Computed properties of Ga5AlSb3P3 (Cm)

This crystal was built from Ga5AlSb6 (Cm; itself made from GaSb by substitution) by replacing 50% of the Sb by P in an ordered pattern.

PBE: plane-wave DFT (VASP), gave the structure
PET-MAD-S 1.6: machine-learned potential, relaxed for itself
r2SCAN: meta-GGA DFT (VASP), at the PBE geometry

Computing times, on virtual CPUs of a shared server
Method | k-points | One run
PBE (VASP) | 6×4×6 | 2.7 min on 4 CPUs
r2SCAN (VASP) | 6×4×6 | 3.6 min on 12 CPUs
PET-MAD-S 1.6 | n/a | under 1 s on 1 CPU
One run is the wall time to compute the 12-atom cell from scratch, at fixed geometry with those k-points, plus any analysis of its bands, orbitals and charges, which differs between methods.

The formation energy's elemental references include orthorhombic P.

The crystal is monoclinic (Cm). Its primitive cell in fractional coordinates:
a, b, c = 4.14, 7.182, 10.923 Å; α, β, γ = 109.26°, 100.93°, 90°
Al 0.4945 0.47 0.9889
Ga 0.0066 0.0369 0.0132
Ga 0.67 0.9845 0.34
Ga 0.1629 0.5196 0.3257
Ga 0.3257 0.0027 0.6514
Ga 0.8413 0.4873 0.6826
Sb 0.5402 0.8673 0.0804
Sb 0.7091 0.3769 0.4181
Sb 0.8761 0.8799 0.7523
P 0.0414 0.3891 0.0828
P 0.2073 0.8761 0.4147
P 0.3749 0.3598 0.7499

At 0 K, PET-MAD-S 1.6 finds no imaginary vibration in a supercell of 24 atoms. Its PBE energy of mixing from Ga5AlSb6 and Ga5AlP6 in the Cm structure is +51 meV/atom.

Method | Band gap (eV) | Formation energy (eV/atom) | Volume per atom (Å³) | Bulk modulus (GPa)
PBE | 0.11 | −0.257 | 25.03 | n/a
PET-MAD-S 1.6 | n/a | −0.342 | 24.27 | 62
r2SCAN | 0.43 | n/a | n/a | n/a

The PBE gap is so narrow that the bands may be crossed or inverted. Local-orbital PBE in the program CP2K has no result, as its relaxation didn't settle in 14 steps.